Computed properties of Hf5TiNi4Zn2 (I4/mmm)

This crystal was built from Ti3Ni2Zn (P4/mmm) by replacing 83.3% of the Ti by Hf in an ordered pattern.

The geometry is from r2SCAN (VASP, 450 eV cutoff) under symmetry constraints. Single-point runs followed with GAM (VASP). Values from the machine-learned potential PET-OMat-S follow a separate relaxation.

Computing times, on virtual CPUs of a shared Intel Xeon server
Method | k-points | One run
r2SCAN (VASP) | 8×8×8 | 4.7 min on 16 CPUs
GAM (VASP) | 8×8×8 | 12 min on 2 CPUs
PET-OMat-S | n/a | under 1 s on 1 CPU
One run is the wall time to compute the 12-atom cell from scratch, at fixed geometry with those k-points, plus any analysis of its bands, orbitals and charges, which differs between methods.

A machine-learned potential finds that this structure, once disturbed, distorts and gains at least 15 meV per atom. The properties listed below are for a state with no moment on Ni. GAM is a nonseparable gradient functional of the Minnesota family, made for molecules, including those with transition metals. The density of states is a broadened average over interpolated bands, and can be 20% or more from the value at the Fermi level itself.

Property | r2SCAN | PET-OMat-S | GAM
Formation energy (eV/atom) | −0.307 | −0.316 | n/a
Volume per atom (Å³) | 15.96 | 16.24 | n/a
Density of states within 0.4 eV of E_F (states/eV per atom) | 0.98 | n/a | 1.08

It has no band gap in r2SCAN, and the states at the Fermi level are mainly Hf d and Ni d.

At 0 K, PET-OMat-S finds it unstable against strain.

The crystal is tetragonal (I4/mmm). Its primitive cell in POSCAR format:
Hf5TiNi4Zn2
1.0
0 4.4572 0
0 0 -4.4572
-9.6384 -2.2286 -2.2286
Ti Hf Ni Zn
1 5 4 2
Direct
0 0 0
0.5 0.5 0
0.8436 0.1564 0.6873
0.3395 0.6605 0.6791
0.6605 0.3395 0.3209
0.1564 0.8436 0.3127
0.4229 0.0771 0.8458
0.9229 0.5771 0.8458
0.0771 0.4229 0.1542
0.5771 0.9229 0.1542
0.25 0.25 0.5
0.75 0.75 0.5